Monoclinic BeAlSiPN2 from first principles

BeAlSiPN2 was modelled from BeAlSiN3 (Cc) by replacing 33.3% of the N by P in an ordered pattern.

r2SCAN: meta-GGA DFT (our DFT code), gave the structure
G0W0@r2SCAN: many-body GW (VASP), at the r2SCAN geometry
PBEsol: plane-wave DFT (our DFT code), relaxed for itself

Computing times, on virtual CPUs of a shared AMD EPYC server
Method | k-points | One run
r2SCAN (our DFT code) | 6×6×5 | 45 s on 1 CPU
PBEsol (our DFT code) | 6×6×5 | 32 s on 1 CPU
r2SCAN+D3(BJ) (our DFT code) | 6×6×5 | 25 s on 1 CPU
DD-r2SCANH (our DFT code) | 3×3×3 | 46 s on 1 CPU
HSE06 (our DFT code) | 3×3×3 | 38 s on 1 CPU
G0W0@r2SCAN (VASP) | 3×3×3 | not given
evGW0@r2SCAN (VASP) | 3×3×3 | not given
One run is the wall time to compute the 12-atom cell from scratch, at fixed geometry with those k-points, plus any analysis of its bands, orbitals and charges, which differs between methods. One run of DD-r2SCANH (our DFT code) leaves out the run for its permittivity. Semilocal runs correct the energies, forces and stresses of HSE06 (our DFT code) for a coarse k-mesh, and a single run's time leaves them out.

The G0W0@r2SCAN k-mesh misses a band edge, which was reached by a step of 0.54 eV along the r2SCAN bands. The formation energy's elemental references include orthorhombic P.

Monoclinic, Cc (No. 9), with a = 9.517 Å, b = 5.587 Å, c = 5.971 Å, β = 120.7°
Be 4a (0.466, 0.376, 0.473)
N 4a (0.471, 0.083, 0.370), 4a (0.281, 0.554, 0.365)
P 4a (0.112, 0.082, 0.375)
Al 4a (0.356, 0.108, 0.993)
Si 4a (0.166, 0.553, 0.009)

Property | r2SCAN | G0W0@r2SCAN | PBEsol
Band gap (eV) | 1.78 | 2.66 | 1.29
Formation energy (eV/atom) | −0.911 | n/a | −0.855
Volume per atom (Å³) | 11.37 | n/a | 11.32
Mean static permittivity | 11.0 | n/a | 12.2
Bulk modulus (GPa) | n/a | n/a | 162
Harmonic-mean electron mass (m_e) | 0.556 | n/a | 0.552

In r2SCAN the gap is indirect. The self-consistent evGW0@r2SCAN in the program VASP gives a band gap of 2.72 eV. The cohesive energies that follow leave out zero-point motion and spin-orbit coupling. Auxiliary-field quantum Monte Carlo (AFQMC, in our DFT code with VASP) gives a cohesive energy of 5.13 ± 0.06 eV/atom at the r2SCAN geometry, while PBEsol gives 5.44, r2SCAN gives 5.09, Hartree-Fock gives 3.15 and the RPA on Hartree-Fock's orbitals gives 4.74.

At 0 K, r2SCAN finds no imaginary vibration at the zone centre. Its r2SCAN energy of mixing from BeAlSiN3 and BeAlSiP3 in the Cc structure is +221 meV/atom.